BaCa3Zn2 (P4mm)

BaCa3Zn2 was built from SrCa3Zn2 (P4mm) by replacing Sr by Ba.

Method
We optimised the atoms and lattice with plane-wave PBEsol in our DFT code, keeping the symmetry. For comparison we relaxed it with the machine-learned potential PET-OMat-S and r2SCAN (our DFT code).

Computing times, on virtual CPUs of a shared AMD EPYC server
Method | k-points | One run
PBEsol (our DFT code) | 10×10×3 | 31 s on 1 CPU
r2SCAN (our DFT code) | 10×10×3 | 39 s on 1 CPU
OFR2 (VASP) | 10×10×3 | not given
PET-OMat-S | n/a | under 1 s on 1 CPU
One run is the wall time to compute the 6-atom cell from scratch, at fixed geometry with those k-points, plus any analysis of its bands, orbitals and charges, which differs between methods.

The density of states is a broadened average over interpolated bands, and can be 20% or more from the value at the Fermi level itself.

Structure
The crystal is tetragonal (P4mm). Its primitive cell in POSCAR format:
BaCa3Zn2
1.0
3.7521 0 0
0 3.7521 0
0 0 13.4035
Ca Zn Ba
3 2 1
Direct
0 0 0.2802
0.5 0.5 0.4964
0.5 0.5 0.7548
0 0 0.626
0.5 0.5 0.1616
0 0 0.0046

Properties
Property | PBEsol | PET-OMat-S | r2SCAN
Formation energy (eV/atom) | −0.133 | −0.149 | −0.147
Volume per atom (Å³) | 31.45 | 33.49 | 33.19
Bulk modulus (GPa) | 23 | 20 | 22
Density of states at E_F (states/eV per atom) | 0.85 | n/a | 0.79
Shear modulus (GPa) | 15 | 14 | 14
Debye temperature from elasticity (K) | 221 | 211 | 215
Highest phonon at Γ (cm⁻¹) | 172 | 163 | 170

It has no band gap in PBEsol.

Stability
At 0 K, PBEsol finds no imaginary vibration at the zone centre.